Relaxed structures: In3PAs2

Films of In3PAs2 with (11-20) faces were cut to different thicknesses. Each has the bulk's composition, and bare surfaces. Indices refer to the conventional cell of the ordered crystal (P3m1). On the cubic axes of the simpler crystal in which P and As aren't told apart, (11-20) is of the type {110}. The in-plane lattice was held at the bulk's, and all atoms relaxed.

The (11-20) surface of In3PAs2 (P3m1), 4.3 Å film, relaxed in PBE (GPAW):
12
Lattice="10.5676 0 0 0 7.4669 0 0 0 15.1555" pbc="T T F"
As 10.43 3.89 6.179
As 3.41 6.426 6.171
P 6.909 1.428 6.356
In 1.006 6.042 7.232
In 4.557 1.081 7.273
In 8.033 3.533 7.253
In 1.006 2.309 7.923
In 4.557 4.814 7.882
In 8.033 7.267 7.902
P 6.909 5.162 8.8
As 10.43 0.156 8.976
As 3.41 2.693 8.984

The (11-20) surface of In3PAs2 (P3m1), 6.5 Å film, relaxed in PBE (GPAW):
18
Lattice="10.5676 0 0 0 7.4669 0 0 0 17.311" pbc="T T F"
As 10.543 3.694 6.207
As 3.585 6.181 6.209
P 7.052 1.255 6.351
In 1.018 6.04 6.846
In 4.57 1.072 6.867
In 7.998 3.556 6.91
In 7.735 0.189 8.655
As 10.436 0.167 8.655
In 0.695 2.735 8.655
As 3.399 2.678 8.655
In 4.309 5.217 8.655
P 6.927 5.152 8.655
In 4.57 1.072 10.444
In 7.998 3.556 10.401
In 1.018 6.04 10.465
P 7.052 1.255 10.96
As 10.543 3.694 11.104
As 3.585 6.181 11.102

The (11-20) surface of In3PAs2 (P3m1), 8.6 Å film, relaxed in PBE (GPAW):
24
Lattice="10.5676 0 0 0 7.4669 0 0 0 19.4665" pbc="T T F"
As 10.535 3.704 6.166
As 3.568 6.199 6.159
P 7.058 1.258 6.362
In 4.604 1.019 6.987
In 1.045 5.989 6.961
In 8.046 3.511 7.053
In 7.79 0.103 8.55
In 0.789 2.618 8.476
In 4.373 5.113 8.478
As 10.467 0.107 8.732
As 3.456 2.614 8.735
P 6.959 5.099 8.732
P 6.959 1.366 10.734
As 10.467 3.841 10.734
As 3.456 6.347 10.731
In 7.79 3.837 10.916
In 4.373 1.379 10.989
In 0.789 6.352 10.991
In 8.046 7.245 12.413
In 1.045 2.255 12.505
In 4.604 4.753 12.48
P 7.058 4.991 13.105
As 3.568 2.466 13.307
As 10.535 7.438 13.301
